Computed properties of Cu4ZnCdGe2S2Se6 (Cm)

This crystal was built from Cu2CdGeSSe3 (Cm) by replacing 50% of the Cd by Zn in an ordered pattern.

How was it computed?
HSE06: hybrid DFT (VASP), gave the structure
r2SCAN: meta-GGA DFT (VASP), relaxed for itself
MACE-MPA-0+D3(BJ): machine-learned potential, relaxed for itself

Computing times, on virtual CPUs of a shared AMD EPYC server
Method | k-points | One run
HSE06 (VASP) | 2×2×2 | 9.9 min on 16 CPUs
r2SCAN (VASP) | 4×4×3 | 4.9 min on 12 CPUs
HLE17 (VASP) | 4×4×3 | 5.1 min on 8 CPUs
sX-LDA (VASP) | 2×2×2 | 8 min on 16 CPUs
MACE-MPA-0+D3(BJ) | n/a | under 1 s on 1 CPU
One run is the wall time to compute the 16-atom cell from scratch, at fixed geometry with those k-points, plus any analysis of its bands, orbitals and charges, which differs between methods. Semilocal runs correct the energies, forces and stresses of HSE06 (VASP) for a coarse k-mesh, and a single run's time leaves them out.

The formation energy's elemental references include the S8 molecule. The HSE06 k-mesh is coarse, which can put its gap about 0.1 eV off.

What does the calculation predict?
Band gap (eV): HSE06 gives 1.08, r2SCAN gives 0.24
Formation energy (eV/atom): HSE06 gives −0.493, r2SCAN gives −0.451, MACE-MPA-0+D3(BJ) gives −0.362
Volume per atom (Å³): HSE06 gives 21.88, r2SCAN gives 21.59, MACE-MPA-0+D3(BJ) gives 21.42
Bulk modulus (GPa): MACE-MPA-0+D3(BJ) gives 68

In HSE06 the valence edge is mainly Cu d and Se p.

What is known of its stability?
At 0 K, MACE-MPA-0+D3(BJ) finds no imaginary vibration in a supercell of 64 atoms. Its HSE06 energy of mixing from Cu2CdGeSSe3 and Cu2ZnGeSSe3 in the Cm structure is +4 meV/atom.

Where are the atoms?
The crystal is monoclinic (Cm). Its primitive cell in extended XYZ format, in Å:
16
Lattice="0.0499 -3.9835 5.5444 0.0499 3.9835 5.5444 -7.9262 0 0.013" pbc="T T T"
S -0.061 0 1.372
S -4.066 0 6.8
Cu -3.95 1.921 5.544
Cu -7.835 -2.145 5.559
Cu -3.95 -1.921 5.544
Cu -7.835 2.145 5.559
Ge -1.897 0 2.729
Ge -5.816 0 8.2
Se -3.839 0 1.299
Se -7.662 0 6.722
Se -5.896 -2.076 4.091
Se -1.925 1.86 4.2
Se -5.896 2.076 4.091
Se -1.925 -1.86 4.2
Zn -5.951 0 2.692
Cd -1.925 0 8.184